Crystal record: Hf2TiVN (P4/mmm)

This crystal was modelled from Hf2TiTaN (P4/mmm) by replacing Ta by V.

PBEsol: plane-wave DFT (our DFT code), gave the structure
HSE06: hybrid DFT (our DFT code), relaxed for itself

Computing times, on virtual CPUs of a shared AMD EPYC server
Method | k-points | One run
PBEsol (our DFT code) | 9×9×10 | 40 s on 1 CPU
MS-PBEl (VASP) | 9×9×10 | not given
HSE06 (our DFT code) | 7×7×8 | 58 s on 4 CPUs
PBEsol+DMFT (w2dynamics) | 12×10×10 | not given
One run is the wall time to compute the 5-atom cell from scratch, at fixed geometry with those k-points, plus any analysis of its bands, orbitals and charges, which differs between methods. DMFT's k-points and times are for primitive cells, which can have fewer atoms, and one run covers its bands and all the iterations of its loop.

A machine-learned potential finds that this structure, once disturbed, distorts and gains at least 14 meV per atom. Bulk Hf2TiVN was computed without spin, since parallel spins gain little or nothing in it. At its relaxed geometry under PBEsol, an antiparallel start keeps its moments and ends about 5 meV per magnetic atom lower, which may be the k-mesh's error, so whether it is magnetic is left open. The plasma energy is the unscreened one, from the bands' slopes on the Fermi surface, which was sampled on a fine grid of its own, and not on the k-mesh. It is not the plasmon's energy, which is shifted by transitions between bands. Among metals that have been measured, Drude fits to optical data mostly come within 10% of such values for simple and noble metals. They are up to about 40% lower for transition metals and their compounds, and lower still for strongly correlated ones. The mean over directions is a root mean square. Spin-orbit coupling can matter with Hf: in tests on metals with 5d elements, it lowered the plasma energy by 5% typically and 17% at most. The product ρλ of resistivity and mean free path follows from the Fermi surface alone, which was sampled on a fine grid of its own, and not on the k-mesh. It assumes one mean free path λ for all electrons, and gives neither ρ nor λ by itself. The smaller it is, the less resistivity a thin film's or wire's surfaces add. As a guide to real films it is rough: among metals that have been measured, fits to resistivity against thickness match it for some, and are larger for most, at times tenfold. The mean over directions is a harmonic one. Spin-orbit coupling can matter with Hf: in tests on W and Pt, it raised ρλ by 10 to 25%. HSE06 tends to make a metal's bands too wide and its moments too large, so a GGA is often nearer to measurement.

Property | PBEsol | HSE06
Formation energy (eV/atom) | −0.699 | −0.694
Volume per atom (Å³) | 15.48 | 15.85
Drude plasma energy (mean over directions), in eV | 4.00 | n/a
Resistivity times mean free path, ρλ (mean over directions), in 10⁻¹⁶ Ω m² | 10.7 | n/a

It has no band gap in PBEsol, and the states at the Fermi level are mainly V d and Hf d. It has none in HSE06 either. Dynamical mean-field theory (PBEsol+DMFT in w2dynamics; U = 4.6 eV and J = 0.57 eV on Ti d; U = 5.8 eV and J = 0.64 eV on V d; a static U of 6 eV on N p) describes the paramagnet at 600 K. Such results depend on U and J, and some true Mott insulators stay metals. The paramagnet is a metal whose quasiparticles are damped, so its mass enhancement is rough. It has a mass enhancement of 1.7 and unscreened d moments of up to 1.1 μB.

At 0 K, PBEsol finds no imaginary vibration at the zone centre.

The crystal is tetragonal (P4/mmm). Its primitive cell in POSCAR format:
Hf2TiVN
1.0
4.3959 0 0
0 4.3959 0
0 0 4.0058
N Ti Hf V
1 1 2 1
Direct
0 0 0.5
0 0 0
0 0.5 0.5
0.5 0 0.5
0.5 0.5 0